Monoclinic SiCO4 from first principles

The starting structure is that of SiO2 (C222_1), with half of the Si replaced by C in one ordered arrangement.

The geometry is from PBE (VASP, 520 eV cutoff) under symmetry constraints. Single-point runs followed with the hybrid HSE06@PBE (GPAW). Values from the machine-learned potential MACE-MPA-0+D3(BJ) follow a separate relaxation.

Computing times, on virtual CPUs of a shared server
Method | k-points | One run
PBE (VASP) | 5×5×4 | not given
mBJ (VASP) | 5×5×4 | not given
HSE06@PBE (GPAW) | 3×3×2 | 2.1 min on 2 CPUs
MACE-MPA-0+D3(BJ) | n/a | under 1 s on 1 CPU
One run is the wall time to compute the 12-atom cell from scratch, at fixed geometry with those k-points, plus any analysis of its bands, orbitals and charges, which differs between methods.

A machine-learned potential finds that this structure, once disturbed, distorts and gains at least 44 meV per atom. The formation energy's elemental references include diamond-cubic C.

The crystal is monoclinic (C2). Its primitive cell in extended XYZ format, in Å:
12
Lattice="4.5145 -2.6337 0.1392 4.5145 2.6337 0.1392 0.2522 0 7.0862" pbc="T T T"
C 5.934 -0.12 7.081
C 3.347 -0.12 0.283
O 6.364 -0.424 0.945
O 2.917 -0.424 6.42
O 2.141 0.954 3.491
O 7.14 0.954 3.874
O 3.101 -0.498 1.523
O 6.18 -0.498 5.842
O 4.641 0.062 3.682
O 4.514 0.64 0.139
Si 3.145 -0.263 3.157
Si 6.136 -0.263 4.208

Property | Method and value
Band gap (eV) | PBE gives 4.67, HSE06@PBE gives 6.89
Formation energy (eV/atom) | PBE gives −1.899, MACE-MPA-0+D3(BJ) gives −2.063
Volume per atom (Å³) | PBE gives 14.03, MACE-MPA-0+D3(BJ) gives 13.69
Harmonic-mean electron mass (m_e) | PBE gives 3.323

In PBE the gap is indirect; the valence edge is mainly O p; the conduction edge is mainly O p and C p. Local-orbital LDA in the program CP2K disagrees on the volume per atom, giving 12.28 Å³.

At 0 K, MACE-MPA-0+D3(BJ) finds it unstable, with imaginary vibration at the zone centre (down to 55i cm⁻¹).